Computed properties of Li2LaSbO4 (Imma)

This crystal was modelled from LiBiO2 (P4/nmm) by replacing Bi by Y, then replacing Y by La, then replacing 50% of the La by Sb in an ordered pattern.

Method
We optimised the atoms and lattice with plane-wave HSE06 in VASP, keeping the symmetry. For comparison we relaxed it with r2SCAN (VASP) and the machine-learned potential SevenNet-0.

Computing times, on virtual CPUs of a shared Intel Xeon server
Method | k-points | One run
HSE06 (VASP) | 3×3×3 | 8.3 min on 16 CPUs
r2SCAN (VASP) | 5×5×5 | 3.4 min on 4 CPUs
TASK (VASP) | 5×5×5 | 10 min on 1 CPU
mBJ (VASP) | 5×5×5 | 16 min on 1 CPU
SevenNet-0 | n/a | under 1 s on 1 CPU
One run is the wall time to compute the 16-atom cell from scratch, at fixed geometry with those k-points, plus any analysis of its bands, orbitals and charges, which differs between methods. Semilocal runs correct the energies, forces and stresses of HSE06 (VASP) for a coarse k-mesh, and a single run's time leaves them out.

A machine-learned potential finds that this structure, once disturbed, distorts and gains at least 114 meV per atom. Spin-orbit coupling is left out of the properties listed below, though the crystal holds Sb. The HSE06 k-mesh is coarse, which can put its gap about 0.05 eV off.

Structure
The crystal is orthorhombic (Imma). Its primitive cell in extended XYZ format, in Å:
16
Lattice="-3.4252 3.4252 0 -3.4741 -3.4741 0 3.4496 0.0245 9.2752" pbc="T T T"
Li -0.033 0.033 0
Li -3.416 -0.058 0
Li -1.77 -1.704 0
Li -1.679 1.679 0
O -5.174 -0.037 1.024
O -1.725 -0.012 0.851
O 0.012 1.725 8.251
O -0.012 -1.725 8.424
O 1.725 0.012 6.211
O -1.725 -0.012 5.944
O -3.462 -1.749 3.065
O -3.437 1.7 3.331
Sb -5.174 -0.037 2.945
Sb 0.012 1.725 6.331
La -1.725 -0.012 2.992
La -0.012 -1.725 6.283

Properties
Property | HSE06 | r2SCAN | SevenNet-0
Band gap (eV) | 1.77 | 1.33 | n/a
Formation energy (eV/atom) | −2.133 | −2.286 | −2.116
Volume per atom (Å³) | 13.80 | 13.80 | 14.07
Harmonic-mean electron mass (m_e) | 0.285 | 0.289 | n/a

In HSE06 the gap is direct in this ordered cell.

Stability
At 0 K, SevenNet-0 finds it unstable, with imaginary vibration at the zone centre (down to 408i cm⁻¹).